Relaxed structures: RuNi

In RuNi, every Ni atom was replaced by Co, Rh or Ir. Each began in the structure of RuNi, and the atoms and the lattice relaxed within its symmetry.

RuNi (R-3m), relaxed in PBEsol (VASP):
{"group": "R-3m", "cell": {"a": 2.587, "c": 12.449}, "sites": [["Ni", "3b", 0, 0, 0.5], ["Ru", "3a", 0, 0, 0]]}

RuCo (R-3m), spin-polarized, not the ground state, relaxed in PBEsol (VASP):
{"group": "R-3m", "cell": {"a": 2.581, "c": 12.382}, "sites": [["Co", "3b", 0, 0, 0.5], ["Ru", "3a", 0, 0, 0]]}

RuRh (R-3m), relaxed in PBEsol (VASP):
{"group": "R-3m", "cell": {"a": 2.66, "c": 13.132}, "sites": [["Rh", "3b", 0, 0, 0.5], ["Ru", "3a", 0, 0, 0]]}

RuIr (R-3m), relaxed in PBEsol (VASP):
{"group": "R-3m", "cell": {"a": 2.681, "c": 13.205}, "sites": [["Ir", "3b", 0, 0, 0.5], ["Ru", "3a", 0, 0, 0]]}

RuIr (R-3m), held on the lattice of RuNi, relaxed in PBEsol (VASP):
{"group": "R-3m", "cell": {"a": 2.587, "c": 12.449}, "sites": [["Ir", "3b", 0, 0, 0.5], ["Ru", "3a", 0, 0, 0]]}
